Crystal record: Sn11Si (Cm)

This crystal was derived from Ge11Si (Cm; itself made from Ge by substitution) by replacing Ge by Sn.

PBE: plane-wave DFT, gave the structure
PET-OMat-S: machine-learned potential, relaxed for itself
r2SCAN: meta-GGA DFT, relaxed for itself

Computing times, on virtual CPUs of a shared Intel Xeon (Granite Rapids) server
Method | k-points | One run
PBE | 7×4×3 | 4 min on 2 CPUs
r2SCAN | 7×4×3 | 3.2 min on 2 CPUs
PET-OMat-S | n/a | under 1 s on 1 CPU
One run is the wall time to compute the 12-atom cell from scratch, at fixed geometry with those k-points, plus any analysis of its bands, orbitals and charges, which differs between methods.

The density of states is a broadened average over interpolated bands, and can be 20% or more from the value at the Fermi level itself.

Formation energy (eV/atom): PBE gives 0.043, PET-OMat-S gives 0.045, r2SCAN gives 0.044
Volume per atom (Å³): PBE gives 35.26, PET-OMat-S gives 35.30, r2SCAN gives 33.94
Bulk modulus (GPa): PET-OMat-S gives 36
Density of states within 0.4 eV of E_F (states/eV per atom): PBE gives 0.11, r2SCAN gives 0.06
Highest phonon at Γ (cm⁻¹): PBE gives 293, PET-OMat-S gives 290

It has no band gap in PBE, and the states at the Fermi level are mainly Sn p. The tight-binding model GFN1-xTB disagrees on the bulk modulus, giving 56 GPa.

At 0 K, PBE finds no imaginary vibration at the zone centre. In PBE it is unstable against its elements.

Monoclinic, Cm (No. 8), with a = 24.046 Å, b = 4.646 Å, c = 8.028 Å, β = 109.3°
Si 2a (0.3338, 0, 0.668)
Sn 2a (0.9982, 0, 0.995), 2a (0.5403, 0, 0.209), 2a (0.6679, 0, 0.340), 2a (0.2164, 0, 0.547), 2a (0.8704, 0, 0.854), 2a (0.4976, 0, 0.501), 2a (0.0433, 0, 0.707), 2a (0.1691, 0, 0.832), 2a (0.7082, 0, 0.043), 2a (0.8338, 0, 0.167), 2a (0.3712, 0, 0.388)